Relaxed structures: In5Al2P2As5

A uniaxial stress strained In5Al2P2As5 along [0001]. Positive strain is tensile. Indices refer to the conventional cell of the ordered crystal (R3m). The atoms and the rest of the lattice relaxed, so that the only stress is the imposed one.

In5Al2P2As5 (R3m), -1% uniaxial strain along [0001], relaxed in PBEsol (VASP):
{"group": "R3m", "cell": {"a": 4.19, "c": 71.029}, "sites": [["Al", "3a", 0, 0, 0.181], ["Al", "3a", 0, 0, 0.8923], ["As", "3a", 0, 0, 0.1466], ["As", "3a", 0, 0, 0.4301], ["As", "3a", 0, 0, 0.5691], ["As", "3a", 0, 0, 0.7136], ["As", "3a", 0, 0, 0.8577], ["In", "3a", 0, 0, 0.0338], ["In", "3a", 0, 0, 0.32], ["In", "3a", 0, 0, 0.4668], ["In", "3a", 0, 0, 0.6061], ["In", "3a", 0, 0, 0.7503], ["P", "3a", 0, 0, 0.2843], ["P", "3a", 0, 0, 0.9981]]}

In5Al2P2As5 (R3m), +1% uniaxial strain along [0001], relaxed in PBEsol (VASP):
{"group": "R3m", "cell": {"a": 4.17, "c": 72.464}, "sites": [["Al", "3a", 0, 0, 0.1078], ["Al", "3a", 0, 0, 0.8192], ["As", "3a", 0, 0, 0.1421], ["As", "3a", 0, 0, 0.2862], ["As", "3a", 0, 0, 0.4307], ["As", "3a", 0, 0, 0.5697], ["As", "3a", 0, 0, 0.8532], ["In", "3a", 0, 0, 0.2499], ["In", "3a", 0, 0, 0.394], ["In", "3a", 0, 0, 0.5334], ["In", "3a", 0, 0, 0.6802], ["In", "3a", 0, 0, 0.9664], ["P", "3a", 0, 0, 0.0017], ["P", "3a", 0, 0, 0.7155]]}

In5Al2P2As5 (R3m), +2% uniaxial strain along [0001], relaxed in PBEsol (VASP):
{"group": "R3m", "cell": {"a": 4.162, "c": 73.181}, "sites": [["Al", "3a", 0, 0, 0.1079], ["Al", "3a", 0, 0, 0.8193], ["As", "3a", 0, 0, 0.142], ["As", "3a", 0, 0, 0.2862], ["As", "3a", 0, 0, 0.4306], ["As", "3a", 0, 0, 0.5696], ["As", "3a", 0, 0, 0.8532], ["In", "3a", 0, 0, 0.2499], ["In", "3a", 0, 0, 0.3941], ["In", "3a", 0, 0, 0.5335], ["In", "3a", 0, 0, 0.6803], ["In", "3a", 0, 0, 0.9665], ["P", "3a", 0, 0, 0.0016], ["P", "3a", 0, 0, 0.7154]]}

In5Al2P2As5 (R3m), +2% uniaxial strain along [0001], other dimensions held, relaxed in PBEsol (VASP):
{"group": "R3m", "cell": {"a": 4.18, "c": 73.181}, "sites": [["Al", "3a", 0, 0, 0.1079], ["Al", "3a", 0, 0, 0.8193], ["As", "3a", 0, 0, 0.142], ["As", "3a", 0, 0, 0.2862], ["As", "3a", 0, 0, 0.4306], ["As", "3a", 0, 0, 0.5697], ["As", "3a", 0, 0, 0.8532], ["In", "3a", 0, 0, 0.2499], ["In", "3a", 0, 0, 0.3941], ["In", "3a", 0, 0, 0.5334], ["In", "3a", 0, 0, 0.6802], ["In", "3a", 0, 0, 0.9664], ["P", "3a", 0, 0, 0.0016], ["P", "3a", 0, 0, 0.7154]]}
